Relaxed structures: C14H4S12

In C14H4S12, every S atom was replaced by O, Se or Te. Each began in the structure of C14H4S12, and the atoms and the lattice relaxed within its symmetry.

C14H4Se12 (P21), relaxed in rVV10 (our DFT code):
{"group": "P2_1", "cell": {"a": 6.524, "b": 17.797, "c": 9.767, "beta": 109.06}, "sites": [["C", "2a", 0.0059, 0.6364, 0.3653], ["C", "2a", 0.0156, 0.6685, 0.4922], ["C", "2a", 0.0294, 0.4076, 0.3466], ["C", "2a", 0.0305, 0.764, 0.0198], ["C", "2a", 0.0351, 0.3845, 0.639], ["C", "2a", 0.0418, 0.7967, 0.1465], ["C", "2a", 0.0847, 0.2207, 0.2688], ["C", "2a", 0.0864, 0.5218, 0.8636], ["C", "2a", 0.088, 0.5471, 0.1548], ["C", "2a", 0.1281, 0.0305, 0.1863], ["C", "2a", 0.1283, 0.0553, 0.8936], ["C", "2a", 0.1305, 0.7097, 0.782], ["C", "2a", 0.1813, 0.8765, 0.407], ["C", "2a", 0.1848, 0.8982, 0.7014], ["H", "2a", 0.1321, 0.3928, 0.2821], ["H", "2a", 0.1909, 0.5367, 0.8004], ["H", "2a", 0.2132, 0.0517, 0.2951], ["H", "2a", 0.2708, 0.8756, 0.8089], ["Se", "2a", 0.1848, 0.4453, 0.5385], ["Se", "2a", 0.2097, 0.3283, 0.8046], ["Se", "2a", 0.2369, 0.2105, 0.4725], ["Se", "2a", 0.2383, 0.2515, 0.1398], ["Se", "2a", 0.2392, 0.4854, 0.0567], ["Se", "2a", 0.26, 0.6036, 0.3209], ["Se", "2a", 0.2618, 0.1225, 0.7935], ["Se", "2a", 0.2831, 0.7213, 0.9854], ["Se", "2a", 0.2842, 0.6792, 0.6528], ["Se", "2a", 0.3122, 0.8104, 0.3035], ["Se", "2a", 0.3133, 0.0106, 0.0709], ["Se", "2a", 0.3681, 0.9196, 0.5854]]}

C14H4Se12 (P21), relaxed in r2SCAN+D3(BJ) (our DFT code):
{"group": "P2_1", "cell": {"a": 6.563, "b": 17.799, "c": 9.698, "beta": 108.79}, "sites": [["C", "2a", 0.0057, 0.6371, 0.3684], ["C", "2a", 0.0156, 0.67, 0.4949], ["C", "2a", 0.0223, 0.4073, 0.353], ["C", "2a", 0.0274, 0.3843, 0.6434], ["C", "2a", 0.0345, 0.7625, 0.0191], ["C", "2a", 0.0466, 0.796, 0.1454], ["C", "2a", 0.0816, 0.2208, 0.2673], ["C", "2a", 0.0873, 0.5476, 0.1616], ["C", "2a", 0.0878, 0.5223, 0.8726], ["C", "2a", 0.1238, 0.031, 0.1771], ["C", "2a", 0.1264, 0.056, 0.8869], ["C", "2a", 0.1312, 0.7099, 0.7822], ["C", "2a", 0.1862, 0.8757, 0.4022], ["C", "2a", 0.189, 0.8974, 0.6943], ["H", "2a", 0.1231, 0.3928, 0.2877], ["H", "2a", 0.1904, 0.5367, 0.8085], ["H", "2a", 0.2064, 0.0518, 0.2861], ["H", "2a", 0.2723, 0.8748, 0.8016], ["Se", "2a", 0.1731, 0.4442, 0.5431], ["Se", "2a", 0.1981, 0.3284, 0.8059], ["Se", "2a", 0.2292, 0.2482, 0.1358], ["Se", "2a", 0.2301, 0.2117, 0.469], ["Se", "2a", 0.2364, 0.4873, 0.0643], ["Se", "2a", 0.2539, 0.604, 0.3249], ["Se", "2a", 0.2554, 0.1232, 0.7879], ["Se", "2a", 0.279, 0.6826, 0.6509], ["Se", "2a", 0.2801, 0.72, 0.9837], ["Se", "2a", 0.3055, 0.0118, 0.0623], ["Se", "2a", 0.3109, 0.8091, 0.2996], ["Se", "2a", 0.3686, 0.9179, 0.5787]]}

C14H4Te12 (P21), relaxed in rVV10 (our DFT code):
{"group": "P2_1", "cell": {"a": 6.973, "b": 18.574, "c": 10.49, "beta": 108.04}, "sites": [["C", "2a", 0.0009, 0.1397, 0.6386], ["C", "2a", 0.0064, 0.6704, 0.4788], ["C", "2a", 0.0099, 0.7614, 0.0244], ["C", "2a", 0.0176, 0.7925, 0.1416], ["C", "2a", 0.0641, 0.3875, 0.6443], ["C", "2a", 0.0773, 0.4094, 0.3542], ["C", "2a", 0.0823, 0.5436, 0.1496], ["C", "2a", 0.092, 0.2204, 0.271], ["C", "2a", 0.0966, 0.5207, 0.86], ["C", "2a", 0.1033, 0.0282, 0.188], ["C", "2a", 0.1082, 0.7102, 0.7747], ["C", "2a", 0.1191, 0.0498, 0.8948], ["C", "2a", 0.1225, 0.9014, 0.6931], ["C", "2a", 0.1373, 0.8814, 0.3992], ["H", "2a", 0.1767, 0.0534, 0.2852], ["H", "2a", 0.1781, 0.3901, 0.2997], ["H", "2a", 0.196, 0.8755, 0.7896], ["H", "2a", 0.1979, 0.5399, 0.8059], ["Te", "2a", 0.224, 0.4555, 0.5459], ["Te", "2a", 0.2421, 0.4749, 0.0522], ["Te", "2a", 0.2457, 0.3249, 0.8078], ["Te", "2a", 0.2515, 0.2157, 0.4809], ["Te", "2a", 0.2632, 0.6065, 0.3127], ["Te", "2a", 0.2635, 0.2505, 0.1406], ["Te", "2a", 0.2679, 0.716, 0.9844], ["Te", "2a", 0.2727, 0.1216, 0.8014], ["Te", "2a", 0.2796, 0.6801, 0.6442], ["Te", "2a", 0.2905, 0.8108, 0.3035], ["Te", "2a", 0.3006, 0.9985, 0.0761], ["Te", "2a", 0.3193, 0.9319, 0.5814]]}

C14H4Te12 (P21), relaxed in r2SCAN+D3(BJ) (our DFT code):
{"group": "P2_1", "cell": {"a": 7.001, "b": 18.635, "c": 10.393, "beta": 107.9}, "sites": [["C", "2a", 0.0011, 0.14, 0.6363], ["C", "2a", 0.0071, 0.6713, 0.4815], ["C", "2a", 0.0146, 0.7601, 0.0238], ["C", "2a", 0.0233, "19/24", 0.1414], ["C", "2a", 0.054, 0.3872, 0.648], ["C", "2a", 0.066, 0.4092, 0.3586], ["C", "2a", 0.0781, 0.5439, 0.1545], ["C", "2a", 0.0885, 0.2204, 0.2698], ["C", "2a", 0.092, 0.5211, 0.8657], ["C", "2a", 0.1056, 0.0295, 0.1821], ["C", "2a", 0.1102, 0.71, 0.7755], ["C", "2a", 0.1214, 0.0512, 0.8901], ["C", "2a", 0.1318, 0.9007, 0.6881], ["C", "2a", 0.1456, 0.8803, 0.3955], ["H", "2a", 0.1646, 0.3903, 0.3031], ["H", "2a", 0.176, 0.0548, 0.2794], ["H", "2a", 0.1918, 0.5398, 0.8107], ["H", "2a", 0.203, 0.8749, 0.7847], ["Te", "2a", 0.2091, 0.4541, 0.5494], ["Te", "2a", 0.2329, 0.3248, 0.8079], ["Te", "2a", 0.2331, 0.4765, 0.0569], ["Te", "2a", 0.2442, 0.2165, 0.4781], ["Te", "2a", 0.254, 0.2473, 0.1374], ["Te", "2a", 0.2561, 0.6061, 0.3152], ["Te", "2a", 0.2663, 0.7149, 0.9836], ["Te", "2a", 0.2675, 0.1234, 0.7972], ["Te", "2a", 0.2756, 0.6826, 0.6433], ["Te", "2a", 0.2911, 0.8085, 0.3013], ["Te", "2a", 0.2998, 0.0018, 0.0705], ["Te", "2a", 0.3244, 0.9295, 0.5761]]}

C14H4Se12 (P21), held on the lattice of C14H4S12, relaxed in HSE06+D3 (VASP):
{"group": "P2_1", "cell": {"a": 6.484, "b": 18.213, "c": 9.022, "beta": 109.53}, "sites": [["C", "2a", 0.0069, 0.4038, 0.2887], ["C", "2a", 0.0213, 0.3798, 0.6021], ["C", "2a", 0.0219, 0.6328, 0.3528], ["C", "2a", 0.0305, 0.6664, 0.4861], ["C", "2a", 0.0469, 0.7657, 0.0345], ["C", "2a", 0.0577, 0.7997, 0.1679], ["C", "2a", 0.0697, 0.2191, 0.2662], ["C", "2a", 0.1019, 0.5268, 0.8159], ["C", "2a", 0.1082, 0.0567, 0.9241], ["C", "2a", 0.1091, 0.5513, 0.1279], ["C", "2a", 0.1136, 0.0319, 0.2368], ["C", "2a", 0.1471, 0.7117, 0.7879], ["C", "2a", 0.1958, 0.8744, 0.446], ["C", "2a", 0.2082, 0.8971, 0.7604], ["H", "2a", 0.1032, 0.3899, 0.2149], ["H", "2a", 0.2011, 0.5419, 0.745], ["H", "2a", 0.2032, 0.0499, 0.3556], ["H", "2a", 0.2992, 0.8773, 0.8773], ["Se", "2a", 0.172, 0.4353, 0.4942], ["Se", "2a", 0.1918, 0.3286, 0.7831], ["Se", "2a", 0.2198, 0.2479, 0.13], ["Se", "2a", 0.2226, 0.2039, 0.4802], ["Se", "2a", 0.2443, 0.1156, 0.8121], ["Se", "2a", 0.2633, 0.496, 0.0224], ["Se", "2a", 0.2751, 0.6025, 0.3103], ["Se", "2a", 0.2893, 0.0117, 0.1113], ["Se", "2a", 0.2971, 0.6838, 0.6511], ["Se", "2a", 0.2996, 0.7271, 0.002], ["Se", "2a", 0.327, 0.8158, 0.3306], ["Se", "2a", 0.3808, 0.918, 0.633]]}

C14H4Se12 (P21), held on the lattice of C14H4S12, relaxed in rVV10 (our DFT code):
{"group": "P2_1", "cell": {"a": 6.291, "b": 17.531, "c": 9.074, "beta": 109.44}, "sites": [["C", "2a", 0.0173, 0.6325, 0.344], ["C", "2a", 0.0243, 0.665, 0.4795], ["C", "2a", 0.0316, 0.7676, 0.0336], ["C", "2a", 0.0392, 0.4082, 0.2813], ["C", "2a", 0.0397, 0.8006, 0.1687], ["C", "2a", 0.0481, 0.3789, 0.5939], ["C", "2a", 0.0841, 0.2187, 0.2698], ["C", "2a", 0.1071, 0.5226, 0.7999], ["C", "2a", 0.111, 0.552, 0.1115], ["C", "2a", 0.1143, 0.0572, 0.9412], ["C", "2a", 0.1161, 0.0281, 0.2549], ["C", "2a", 0.1409, 0.7115, 0.7848], ["C", "2a", 0.1771, 0.874, 0.4553], ["C", "2a", 0.1836, 0.9006, 0.7702], ["H", "2a", 0.1432, 0.3941, 0.2102], ["H", "2a", 0.2079, 0.0465, 0.3743], ["H", "2a", 0.2138, 0.538, 0.7315], ["H", "2a", 0.276, 0.8801, 0.8876], ["Se", "2a", 0.2063, 0.441, 0.4904], ["Se", "2a", 0.225, 0.3276, 0.7815], ["Se", "2a", 0.2428, 0.2026, 0.4857], ["Se", "2a", 0.2459, 0.2516, 0.1363], ["Se", "2a", 0.2603, 0.1159, 0.8247], ["Se", "2a", 0.2717, 0.4903, 0.0093], ["Se", "2a", 0.2846, 0.6033, 0.3002], ["Se", "2a", 0.2988, 0.7282, 0.0008], ["Se", "2a", 0.3023, 0.68, 0.6499], ["Se", "2a", 0.3033, 0.0085, 0.1294], ["Se", "2a", 0.3199, 0.816, 0.3362], ["Se", "2a", 0.3687, 0.9211, 0.6436]]}

C14H4Se12 (P21), held on the lattice of C14H4S12, relaxed in r2SCAN+D3(BJ) (our DFT code):
{"group": "P2_1", "cell": {"a": 6.326, "b": 17.486, "c": 9.075, "beta": 109.05}, "sites": [["C", "2a", 0.0198, 0.6336, 0.3494], ["C", "2a", 0.0265, 0.6667, 0.4838], ["C", "2a", 0.0344, 0.407, 0.294], ["C", "2a", 0.036, 0.766, 0.0319], ["C", "2a", 0.0411, 0.3801, 0.6029], ["C", "2a", 0.0448, 0.7996, 0.1662], ["C", "2a", 0.0799, 0.2188, 0.2679], ["C", "2a", 0.1056, 0.0293, 0.2377], ["C", "2a", 0.1087, 0.0567, 0.9285], ["C", "2a", 0.114, 0.551, 0.1239], ["C", "2a", 0.1147, 0.5234, 0.8166], ["C", "2a", 0.1425, 0.7115, 0.7853], ["C", "2a", 0.1814, 0.8747, 0.4455], ["C", "2a", 0.1855, 0.8994, 0.7565], ["H", "2a", 0.1366, 0.3927, 0.2227], ["H", "2a", 0.194, 0.0477, 0.356], ["H", "2a", 0.2197, 0.5385, 0.7479], ["H", "2a", 0.2754, 0.8788, 0.8727], ["Se", "2a", 0.1966, 0.4403, 0.499], ["Se", "2a", 0.2132, 0.3272, 0.7838], ["Se", "2a", 0.2338, 0.2046, 0.4808], ["Se", "2a", 0.236, 0.2488, 0.1325], ["Se", "2a", 0.2507, 0.1168, 0.8157], ["Se", "2a", 0.2734, 0.4911, 0.0225], ["Se", "2a", 0.2814, 0.6043, 0.3059], ["Se", "2a", 0.2914, 0.0096, 0.1147], ["Se", "2a", 0.2963, 0.7266, 0.9981], ["Se", "2a", 0.2986, 0.6829, 0.649], ["Se", "2a", 0.3185, 0.8146, 0.3297], ["Se", "2a", 0.3678, 0.9202, 0.6317]]}
